Relaxed structures: HgZn7SeTe7

A uniaxial stress strained HgZn7SeTe7 along [001]. Positive strain is tensile. Indices refer to the conventional cell of the ordered crystal (Pm). The atoms and the rest of the lattice relaxed, so that the only stress is the imposed one.

HgZn7SeTe7 (Pm), relaxed in PBE (VASP):
{"group": "Pm", "cell": {"a": 7.563, "b": 4.367, "c": 14.349, "beta": 90.05}, "sites": [["Hg", "1b", 0.6645, 0.5, 0.7516], ["Se", "1a", 0.1667, 0, 0.9386], ["Te", "1a", 0.1704, 0, 0.4351], ["Te", "1a", 0.836, 0, 0.1876], ["Te", "1a", 0.8521, 0, 0.6797], ["Te", "1b", 0.3136, 0.5, 0.6893], ["Te", "1b", 0.33, 0.5, 0.1834], ["Te", "1b", 0.6635, 0.5, 0.4356], ["Te", "1b", 0.6679, 0.5, 0.9479], ["Zn", "1a", 0.1656, 0, 0.7623], ["Zn", "1a", 0.1685, 0, 0.2493], ["Zn", "1a", 0.8364, 0, 0.4942], ["Zn", "1a", 0.8499, 0, 0.0001], ["Zn", "1b", 0.3196, 0.5, 0.9958], ["Zn", "1b", 0.3306, 0.5, 0.5018], ["Zn", "1b", 0.6646, 0.5, 0.2477]]}

HgZn7SeTe7 (Pm), -2% uniaxial strain along [001], relaxed in r2SCAN (VASP):
{"group": "Pm", "cell": {"a": 7.512, "b": 4.337, "c": 13.918, "beta": 90.08}, "sites": [["Hg", "1b", 0.6638, 0.5, 0.7499], ["Se", "1a", 0.1664, 0, 0.9399], ["Te", "1a", 0.1712, 0, 0.4358], ["Te", "1a", 0.8361, 0, 0.1885], ["Te", "1a", 0.8525, 0, 0.6806], ["Te", "1b", 0.3128, 0.5, 0.6903], ["Te", "1b", 0.33, 0.5, 0.184], ["Te", "1b", 0.6638, 0.5, 0.4367], ["Te", "1b", 0.6673, 0.5, 0.949], ["Zn", "1a", 0.1659, 0, 0.7625], ["Zn", "1a", 0.1688, 0, 0.2481], ["Zn", "1a", 0.8372, 0, 0.4929], ["Zn", "1a", 0.8496, 0, 0.9991], ["Zn", "1b", 0.3187, 0.5, 0.9947], ["Zn", "1b", 0.331, 0.5, 0.501], ["Zn", "1b", 0.6647, 0.5, 0.2467]]}

HgZn7SeTe7 (Pm), -2% uniaxial strain along [001], relaxed in PBE (VASP):
{"group": "Pm", "cell": {"a": 7.598, "b": 4.388, "c": 14.062, "beta": 90.05}, "sites": [["Hg", "1b", 0.6639, 0.5, 0.7499], ["Se", "1a", 0.1671, 0, 0.9398], ["Te", "1a", 0.1707, 0, 0.436], ["Te", "1a", 0.8359, 0, 0.1884], ["Te", "1a", 0.8521, 0, 0.6808], ["Te", "1b", 0.313, 0.5, 0.6903], ["Te", "1b", 0.3301, 0.5, 0.1844], ["Te", "1b", 0.6635, 0.5, 0.4368], ["Te", "1b", 0.6679, 0.5, 0.9491], ["Zn", "1a", 0.1658, 0, 0.762], ["Zn", "1a", 0.1683, 0, 0.2481], ["Zn", "1a", 0.8366, 0, 0.493], ["Zn", "1a", 0.8499, 0, 0.9987], ["Zn", "1b", 0.3199, 0.5, 0.995], ["Zn", "1b", 0.3306, 0.5, 0.5009], ["Zn", "1b", 0.6648, 0.5, 0.2468]]}

HgZn7SeTe7 (Pm), -1% uniaxial strain along [001], relaxed in r2SCAN (VASP):
{"group": "Pm", "cell": {"a": 7.494, "b": 4.325, "c": 14.06, "beta": 90.05}, "sites": [["Hg", "1b", 0.6636, 0.5, 0.7508], ["Se", "1a", 0.1666, 0, 0.9394], ["Te", "1a", 0.1711, 0, 0.4353], ["Te", "1a", 0.8361, 0, 0.188], ["Te", "1a", 0.8523, 0, 0.6801], ["Te", "1b", 0.3128, 0.5, 0.6897], ["Te", "1b", 0.3299, 0.5, 0.1835], ["Te", "1b", 0.6639, 0.5, 0.4361], ["Te", "1b", 0.6677, 0.5, 0.9484], ["Zn", "1a", 0.1654, 0, 0.7629], ["Zn", "1a", 0.1687, 0, 0.2487], ["Zn", "1a", 0.8373, 0, 0.4937], ["Zn", "1a", 0.8499, 0, 0.9997], ["Zn", "1b", 0.3192, 0.5, 0.9951], ["Zn", "1b", 0.331, 0.5, 0.5013], ["Zn", "1b", 0.6643, 0.5, 0.2472]]}

HgZn7SeTe7 (Pm), -1% uniaxial strain along [001], relaxed in PBE (VASP):
{"group": "Pm", "cell": {"a": 7.58, "b": 4.377, "c": 14.206, "beta": 90.05}, "sites": [["Hg", "1b", 0.6642, 0.5, 0.7507], ["Se", "1a", 0.1669, 0, 0.9392], ["Te", "1a", 0.1705, 0, 0.4355], ["Te", "1a", 0.8359, 0, 0.1879], ["Te", "1a", 0.8522, 0, 0.6802], ["Te", "1b", 0.3133, 0.5, 0.6898], ["Te", "1b", 0.33, 0.5, 0.1839], ["Te", "1b", 0.6634, 0.5, 0.4362], ["Te", "1b", 0.6679, 0.5, 0.9484], ["Zn", "1a", 0.1657, 0, 0.7622], ["Zn", "1a", 0.1683, 0, 0.2487], ["Zn", "1a", 0.8365, 0, 0.4936], ["Zn", "1a", 0.8499, 0, 0.9994], ["Zn", "1b", 0.3198, 0.5, 0.9955], ["Zn", "1b", 0.3305, 0.5, 0.5014], ["Zn", "1b", 0.6647, 0.5, 0.2473]]}

HgZn7SeTe7 (Pm), +1% uniaxial strain along [001], relaxed in r2SCAN (VASP):
{"group": "Pm", "cell": {"a": 7.462, "b": 4.304, "c": 14.344, "beta": 90.03}, "sites": [["Hg", "1b", 0.664, 0.5, 0.7529], ["Se", "1a", 0.1665, 0, 0.9381], ["Te", "1a", 0.1703, 0, 0.4345], ["Te", "1a", 0.8364, 0, 0.187], ["Te", "1a", 0.852, 0, 0.6793], ["Te", "1b", 0.3137, 0.5, 0.6885], ["Te", "1b", 0.3301, 0.5, 0.1828], ["Te", "1b", 0.664, 0.5, 0.435], ["Te", "1b", 0.6676, 0.5, 0.9475], ["Zn", "1a", 0.1653, 0, 0.7629], ["Zn", "1a", 0.1688, 0, 0.2501], ["Zn", "1a", 0.8367, 0, 0.4953], ["Zn", "1a", 0.8501, 0, 0.0006], ["Zn", "1b", 0.319, 0.5, 0.9961], ["Zn", "1b", 0.331, 0.5, 0.5016], ["Zn", "1b", 0.6644, 0.5, 0.2481]]}

HgZn7SeTe7 (Pm), +1% uniaxial strain along [001], relaxed in PBE (VASP):
{"group": "Pm", "cell": {"a": 7.547, "b": 4.357, "c": 14.492, "beta": 90.04}, "sites": [["Hg", "1b", 0.6648, 0.5, 0.7524], ["Se", "1a", 0.1665, 0, 0.9381], ["Te", "1a", 0.1704, 0, 0.4347], ["Te", "1a", 0.8361, 0, 0.1872], ["Te", "1a", 0.8519, 0, 0.6792], ["Te", "1b", 0.3139, 0.5, 0.6888], ["Te", "1b", 0.3301, 0.5, 0.1831], ["Te", "1b", 0.6635, 0.5, 0.4352], ["Te", "1b", 0.6679, 0.5, 0.9474], ["Zn", "1a", 0.1654, 0, 0.7623], ["Zn", "1a", 0.1686, 0, 0.2498], ["Zn", "1a", 0.8364, 0, 0.4947], ["Zn", "1a", 0.8499, 0, 0.0007], ["Zn", "1b", 0.3195, 0.5, 0.9962], ["Zn", "1b", 0.3306, 0.5, 0.502], ["Zn", "1b", 0.6646, 0.5, 0.2481]]}

HgZn7SeTe7 (Pm), +2% uniaxial strain along [001], relaxed in r2SCAN (VASP):
{"group": "Pm", "cell": {"a": 7.446, "b": 4.294, "c": 14.486, "beta": 90.02}, "sites": [["Hg", "1b", 0.6649, 0.5, 0.7541], ["Se", "1a", 0.1662, 0, 0.9374], ["Te", "1a", 0.1709, 0, 0.434], ["Te", "1a", 0.8362, 0, 0.1868], ["Te", "1a", 0.8514, 0, 0.6784], ["Te", "1b", 0.3143, 0.5, 0.6884], ["Te", "1b", 0.3302, 0.5, 0.1822], ["Te", "1b", 0.6638, 0.5, 0.4348], ["Te", "1b", 0.6678, 0.5, 0.9472], ["Zn", "1a", 0.1642, 0, 0.7624], ["Zn", "1a", 0.1688, 0, 0.2502], ["Zn", "1a", 0.8373, 0, 0.4952], ["Zn", "1a", 0.8503, 0, 0.0012], ["Zn", "1b", 0.3188, 0.5, 0.9961], ["Zn", "1b", 0.3308, 0.5, 0.5027], ["Zn", "1b", 0.6641, 0.5, 0.2489]]}

HgZn7SeTe7 (Pm), +2% uniaxial strain along [001], relaxed in PBE (VASP):
{"group": "Pm", "cell": {"a": 7.531, "b": 4.348, "c": 14.636, "beta": 90.04}, "sites": [["Hg", "1b", 0.6651, 0.5, 0.7533], ["Se", "1a", 0.1663, 0, 0.9377], ["Te", "1a", 0.1703, 0, 0.4343], ["Te", "1a", 0.8361, 0, 0.1868], ["Te", "1a", 0.8517, 0, 0.6787], ["Te", "1b", 0.3142, 0.5, 0.6884], ["Te", "1b", 0.3302, 0.5, 0.1827], ["Te", "1b", 0.6636, 0.5, 0.4348], ["Te", "1b", 0.6678, 0.5, 0.947], ["Zn", "1a", 0.1653, 0, 0.7623], ["Zn", "1a", 0.1686, 0, 0.2502], ["Zn", "1a", 0.8364, 0, 0.4951], ["Zn", "1a", 0.8499, 0, 0.0012], ["Zn", "1b", 0.3193, 0.5, 0.9965], ["Zn", "1b", 0.3306, 0.5, 0.5023], ["Zn", "1b", 0.6646, 0.5, 0.2486]]}

HgZn7SeTe7 (Pm), +2% uniaxial strain along [001], other dimensions held, relaxed in r2SCAN (VASP):
{"group": "Pm", "cell": {"a": 7.479, "b": 4.314, "c": 14.486, "beta": 90.05}, "sites": [["Hg", "1b", 0.6646, 0.5, 0.7536], ["Se", "1a", 0.1656, 0, 0.9376], ["Te", "1a", 0.1709, 0, 0.4342], ["Te", "1a", 0.8364, 0, 0.1869], ["Te", "1a", 0.8514, 0, 0.679], ["Te", "1b", 0.3143, 0.5, 0.6884], ["Te", "1b", 0.3304, 0.5, 0.1826], ["Te", "1b", 0.6645, 0.5, 0.435], ["Te", "1b", 0.6671, 0.5, 0.9472], ["Zn", "1a", 0.1648, 0, 0.7623], ["Zn", "1a", 0.1689, 0, 0.25], ["Zn", "1a", 0.8376, 0, 0.4954], ["Zn", "1a", 0.8493, 0, 0.0009], ["Zn", "1b", 0.3181, 0.5, 0.9962], ["Zn", "1b", 0.3314, 0.5, 0.5021], ["Zn", "1b", 0.6649, 0.5, 0.2487]]}

HgZn7SeTe7 (Pm), +2% uniaxial strain along [001], other dimensions held, relaxed in PBE (VASP):
{"group": "Pm", "cell": {"a": 7.563, "b": 4.367, "c": 14.636, "beta": 90.05}, "sites": [["Hg", "1b", 0.665, 0.5, 0.7528], ["Se", "1a", 0.1662, 0, 0.9379], ["Te", "1a", 0.1702, 0, 0.4345], ["Te", "1a", 0.8361, 0, 0.187], ["Te", "1a", 0.8517, 0, 0.6791], ["Te", "1b", 0.3142, 0.5, 0.6886], ["Te", "1b", 0.3302, 0.5, 0.183], ["Te", "1b", 0.6637, 0.5, 0.435], ["Te", "1b", 0.6678, 0.5, 0.947], ["Zn", "1a", 0.1654, 0, 0.7622], ["Zn", "1a", 0.1685, 0, 0.25], ["Zn", "1a", 0.8364, 0, 0.4951], ["Zn", "1a", 0.8497, 0, 0.0009], ["Zn", "1b", 0.3195, 0.5, 0.9965], ["Zn", "1b", 0.3306, 0.5, 0.5021], ["Zn", "1b", 0.6649, 0.5, 0.2485]]}
